Relaxed structures: Ge2Sc2Te5

In Ge2Sc2Te5, one Sc atom in 8 was replaced by Mg, Sn or Hg. All runs used one cell of 36 atoms, in which the atoms and the lattice relaxed.

Mg substituting for Sc in Ge2Sc2Te5 (P-3m1), 1 in 8, relaxed in rev-vdW-DF2 (VASP):
{"group": "P3m1", "cell": {"a": 8.334, "c": 17.071}, "sites": [["Ge", "1b", "1/3", "2/3", 0.0975], ["Ge", "1c", "2/3", "1/3", 0.8892], ["Ge", "3d", 0.1657, 0.3313, 0.8987], ["Ge", "3d", 0.3351, 0.1676, 0.1023], ["Mg", "1a", 0, 0, 0.6658], ["Sc", "1a", 0, 0, 0.3167], ["Sc", "3d", 0.0009, 0.5005, 0.3177], ["Sc", "3d", 0.0028, 0.5014, 0.6832], ["Te", "1a", 0, 0, 0.0018], ["Te", "1b", "1/3", "2/3", 0.407], ["Te", "1b", "1/3", "2/3", 0.7964], ["Te", "1c", "2/3", "1/3", 0.2077], ["Te", "1c", "2/3", "1/3", 0.5963], ["Te", "3d", 0.1671, 0.3342, 0.2079], ["Te", "3d", 0.1726, 0.3452, 0.5935], ["Te", "3d", 0.3332, 0.1666, 0.4061], ["Te", "3d", 0.3334, 0.1667, 0.796], ["Te", "3d", 0.5009, 0.0017, 0.0019]]}

Sn substituting for Sc in Ge2Sc2Te5 (P-3m1), 1 in 8, relaxed in rev-vdW-DF2 (VASP):
{"group": "P3m1", "cell": {"a": 8.36, "c": 17.08}, "sites": [["Ge", "1b", "1/3", "2/3", 0.0974], ["Ge", "1c", "2/3", "1/3", 0.8874], ["Ge", "3d", 0.1668, 0.3336, 0.9011], ["Ge", "3d", 0.3338, 0.1669, 0.1031], ["Sc", "1a", 0, 0, 0.3164], ["Sc", "3d", 0.5003, 0.0007, 0.317], ["Sc", "3d", 0.502, 0.004, 0.6877], ["Sn", "1a", 0, 0, 0.6622], ["Te", "1a", 0, 0, 0.0016], ["Te", "1b", "1/3", "2/3", 0.4056], ["Te", "1b", "1/3", "2/3", 0.7962], ["Te", "1c", "2/3", "1/3", 0.2069], ["Te", "1c", "2/3", "1/3", 0.5967], ["Te", "3d", 0.167, 0.3339, 0.2076], ["Te", "3d", 0.1805, 0.3611, 0.5901], ["Te", "3d", 0.3336, 0.1668, 0.4057], ["Te", "3d", 0.3341, 0.167, 0.7957], ["Te", "3d", 0.5008, 0.0017, 0.0019]]}

Hg substituting for Sc in Ge2Sc2Te5 (P-3m1), 1 in 8, relaxed in rev-vdW-DF2 (VASP):
{"group": "P3m1", "cell": {"a": 8.352, "c": 17.147}, "sites": [["Ge", "1b", "1/3", "2/3", 0.0955], ["Ge", "1c", "2/3", "1/3", 0.8822], ["Ge", "3d", 0.1671, 0.3342, 0.9035], ["Ge", "3d", 0.3333, 0.1667, 0.1046], ["Hg", "1a", 0, 0, 0.6149], ["Sc", "1a", 0, 0, 0.3166], ["Sc", "3d", 0.5005, 0.0009, 0.3176], ["Sc", "3d", 0.5032, 0.0064, 0.6917], ["Te", "1a", 0, 0, 0.0039], ["Te", "1b", "1/3", "2/3", 0.405], ["Te", "1b", "1/3", "2/3", 0.7994], ["Te", "1c", "2/3", "1/3", 0.2085], ["Te", "1c", "2/3", "1/3", 0.5988], ["Te", "3d", 0.1671, 0.3342, 0.209], ["Te", "3d", 0.1885, 0.377, 0.5924], ["Te", "3d", 0.3298, 0.1649, 0.7965], ["Te", "3d", 0.3334, 0.1667, 0.4065], ["Te", "3d", 0.5015, 0.0029, 0.0034]]}
